Relaxed structures: NbPd2

In NbPd2, one Pd atom in 18 was replaced by Zn or In. All runs used one cell of 27 atoms, in which the atoms and the lattice relaxed.

NbPd2 (Immm), relaxed in r2SCAN+rVV10:
{"group": "Immm", "cell": {"a": 2.813, "b": 3.92, "c": 8.385}, "sites": [["Nb", "2a", 0, 0, 0], ["Pd", "4i", 0, 0, 0.3335]]}

Zn substituting for Pd in NbPd2 (Immm), 1 in 18, relaxed in r2SCAN:
{"group": "Imm2", "cell": {"a": 8.462, "b": 11.825, "c": 8.394}, "sites": [["Nb", "2b", 0, 0.5, 0.6784], ["Nb", "4c", 0.1662, 0, 0.167], ["Nb", "4d", 0, 0.1666, 0.6639], ["Nb", "8e", 0.1702, 0.33, 0.1652], ["Pd", "2b", 0, 0.5, 0.0114], ["Pd", "4c", 0.1669, 0, 0.4991], ["Pd", "4c", 0.1686, 0, 0.8296], ["Pd", "4d", 0, 0.1653, 0.9991], ["Pd", "4d", 0, 0.166, 0.333], ["Pd", "8e", 0.164, 0.3379, 0.4976], ["Pd", "8e", 0.1665, 0.3327, 0.8343], ["Zn", "2b", 0, 0.5, 0.338]]}

Zn substituting for Pd in NbPd2 (Immm), 1 in 18, relaxed in PBEsol:
{"group": "Imm2", "cell": {"a": 8.398, "b": 11.759, "c": 8.332}, "sites": [["Nb", "2b", 0, 0.5, 0.6781], ["Nb", "4c", 0.1662, 0, 0.1669], ["Nb", "4d", 0, 0.1665, 0.6642], ["Nb", "8e", 0.1698, 0.3301, 0.1651], ["Pd", "2b", 0, 0.5, 0.0108], ["Pd", "4c", 0.167, 0, 0.4995], ["Pd", "4c", 0.1684, 0, 0.8297], ["Pd", "4d", 0, 0.1653, 0.9992], ["Pd", "4d", 0, 0.1661, 0.3329], ["Pd", "8e", 0.1643, 0.3374, 0.498], ["Pd", "8e", 0.1665, 0.3327, 0.834], ["Zn", "2b", 0, 0.5, 0.338]]}

Zn substituting for Pd in NbPd2 (Immm), 1 in 18, relaxed in r2SCAN+rVV10:
{"group": "Imm2", "cell": {"a": 8.43, "b": 11.785, "c": 8.366}, "sites": [["Nb", "2b", 0, 0.5, 0.6781], ["Nb", "4c", 0.1663, 0, 0.1669], ["Nb", "4d", 0, 0.1665, 0.664], ["Nb", "8e", 0.17, 0.3301, 0.1653], ["Pd", "2b", 0, 0.5, 0.0111], ["Pd", "4c", 0.167, 0, 0.4991], ["Pd", "4c", 0.1687, 0, 0.8298], ["Pd", "4d", 0, 0.1653, 0.9989], ["Pd", "4d", 0, 0.166, 0.3332], ["Pd", "8e", 0.1641, 0.3377, 0.4976], ["Pd", "8e", 0.1666, 0.3327, 0.8343], ["Zn", "2b", 0, 0.5, 0.3381]]}

In substituting for Pd in NbPd2 (Immm), 1 in 18, relaxed in r2SCAN:
{"group": "Imm2", "cell": {"a": 8.475, "b": 11.919, "c": 8.438}, "sites": [["In", "2b", 0, 0.5, 0.3384], ["Nb", "2b", 0, 0.5, 0.6867], ["Nb", "4c", 0.1665, 0, 0.1676], ["Nb", "4d", 0, 0.1654, 0.6641], ["Nb", "8e", 0.1735, 0.3263, 0.1613], ["Pd", "2b", 0, 0.5, 0.0077], ["Pd", "4c", 0.166, 0, 0.8285], ["Pd", "4c", 0.1676, 0, 0.4987], ["Pd", "4d", 0, 0.1641, 0.9992], ["Pd", "4d", 0, 0.1662, 0.3327], ["Pd", "8e", 0.1663, 0.336, 0.5005], ["Pd", "8e", 0.1664, 0.3318, 0.8347]]}

In substituting for Pd in NbPd2 (Immm), 1 in 18, relaxed in PBEsol:
{"group": "Imm2", "cell": {"a": 8.414, "b": 11.845, "c": 8.374}, "sites": [["In", "2b", 0, 0.5, 0.3384], ["Nb", "2b", 0, 0.5, 0.686], ["Nb", "4c", 0.1663, 0, 0.1674], ["Nb", "4d", 0, 0.1654, 0.6644], ["Nb", "8e", 0.173, 0.3266, 0.1614], ["Pd", "2b", 0, 0.5, 0.0073], ["Pd", "4c", 0.1657, 0, 0.8288], ["Pd", "4c", 0.1675, 0, 0.4991], ["Pd", "4d", 0, 0.1643, 0.9993], ["Pd", "4d", 0, 0.1662, 0.3326], ["Pd", "8e", 0.1664, 0.332, 0.8342], ["Pd", "8e", 0.1665, 0.3356, 0.5006]]}

In substituting for Pd in NbPd2 (Immm), 1 in 18, relaxed in r2SCAN+rVV10:
{"group": "Imm2", "cell": {"a": 8.442, "b": 11.882, "c": 8.406}, "sites": [["In", "2b", 0, 0.5, 0.3385], ["Nb", "2b", 0, 0.5, 0.6862], ["Nb", "4c", 0.1665, 0, 0.1675], ["Nb", "4d", 0, 0.1654, 0.6642], ["Nb", "8e", 0.1732, 0.3265, 0.1615], ["Pd", "2b", 0, 0.5, 0.0075], ["Pd", "4c", 0.166, 0, 0.8288], ["Pd", "4c", 0.1676, 0, 0.4986], ["Pd", "4d", 0, 0.1642, 0.999], ["Pd", "4d", 0, 0.1661, 0.3328], ["Pd", "8e", 0.1662, 0.3358, 0.5003], ["Pd", "8e", 0.1664, 0.3319, 0.8347]]}
